Relaxed structures: MnPd7

One point defect at a time was put into MnPd7: Mn vacancy; Pd vacancy (next to 12 Pd); H interstitial. The perfect cell has 32 atoms. Its lattice was held, and the atoms relaxed.

MnPd7 (Fm-3m), spin-polarized, not the ground state, relaxed in PBEsol:
{"group": "Fm-3m", "cell": {"a": 7.74}, "sites": [["Mn", "4a", 0, 0, 0], ["Pd", "4b", 0, 0, 0.5], ["Pd", "24d", 0, 0.25, 0.25]]}

A neutral Mn vacancy in MnPd7 (Fm-3m), 32-atom cell, spin-polarized, not the ground state, relaxed in PBEsol:
{"group": "Pm-3m", "cell": {"a": 7.74}, "sites": [["Mn", "3c", 0, 0.5, 0.5], ["Pd", "1b", 0.5, 0.5, 0.5], ["Pd", "3d", 0, 0, 0.5], ["Pd", "12i", 0, 0.2488, 0.2488], ["Pd", "12j", 0.2496, 0.2496, 0.5]]}

A neutral Mn vacancy in MnPd7 (Fm-3m), 32-atom cell, spin-polarized, not the ground state, relaxed in r2SCAN (doubtful):
{"group": "Pm-3m", "cell": {"a": 7.816}, "sites": [["Mn", "3c", 0, 0.5, 0.5], ["Pd", "1b", 0.5, 0.5, 0.5], ["Pd", "3d", 0, 0, 0.5], ["Pd", "12i", 0, 0.2484, 0.2484], ["Pd", "12j", 0.2495, 0.2495, 0.5]]}

A neutral Pd vacancy (next to 12 Pd) in MnPd7 (Fm-3m), 32-atom cell, spin-polarized, not the ground state, relaxed in PBEsol:
{"group": "Pm-3m", "cell": {"a": 7.74}, "sites": [["Mn", "1a", 0, 0, 0], ["Mn", "3c", 0, 0.5, 0.5], ["Pd", "3d", 0, 0, 0.5], ["Pd", "12i", 0, 0.2514, 0.2514], ["Pd", "12j", 0.2534, 0.2534, 0.5]]}

A neutral Pd vacancy (next to 12 Pd) in MnPd7 (Fm-3m), 32-atom cell, spin-polarized, not the ground state, relaxed in r2SCAN:
{"group": "Pm-3m", "cell": {"a": 7.816}, "sites": [["Mn", "1a", 0, 0, 0], ["Mn", "3c", 0, 0.5, 0.5], ["Pd", "3d", 0, 0, 0.5], ["Pd", "12i", 0, 0.2514, 0.2514], ["Pd", "12j", 0.2537, 0.2537, 0.5]]}

A neutral H interstitial in MnPd7 (Fm-3m), 32-atom cell, spin-polarized, not the ground state, relaxed in PBEsol:
{"group": "P4mm", "cell": {"a": 7.74, "c": 7.74}, "sites": [["H", "1b", 0.5, 0.5, 0.2715], ["Mn", "1a", 0, 0, 0.9995], ["Mn", "1b", 0.5, 0.5, 0.9923], ["Mn", "2c", 0, 0.5, 0.4996], ["Pd", "1a", 0, 0, 0.4991], ["Pd", "1b", 0.5, 0.5, 0.5061], ["Pd", "2c", 0, 0.5, 0.9992], ["Pd", "4d", 0.2489, 0.2489, 0.9987], ["Pd", "4d", 0.249, 0.249, 0.5002], ["Pd", "4e", 0, 0.2498, 0.2495], ["Pd", "4e", 0, 0.2499, 0.7493], ["Pd", "4f", 0.2479, 0.5, 0.2482], ["Pd", "4f", 0.2489, 0.5, 0.7501]]}

A neutral H interstitial in MnPd7 (Fm-3m), 32-atom cell, spin-polarized, not the ground state, relaxed in r2SCAN:
{"group": "P4mm", "cell": {"a": 7.816, "c": 7.816}, "sites": [["H", "1b", 0.5, 0.5, 0.279], ["Mn", "1a", 0, 0, 0.9993], ["Mn", "1b", 0.5, 0.5, 0.9918], ["Mn", "2c", 0, 0.5, 0.4993], ["Pd", "1a", 0, 0, 0.4987], ["Pd", "1b", 0.5, 0.5, 0.5065], ["Pd", "2c", 0, 0.5, 0.9993], ["Pd", "4d", 0.2488, 0.2488, 0.9984], ["Pd", "4d", 0.2489, 0.2489, 0.5001], ["Pd", "4e", 0, 0.2498, 0.7491], ["Pd", "4e", 0, 0.2499, 0.2493], ["Pd", "4f", 0.2483, 0.5, 0.2476], ["Pd", "4f", 0.2486, 0.5, 0.75]]}
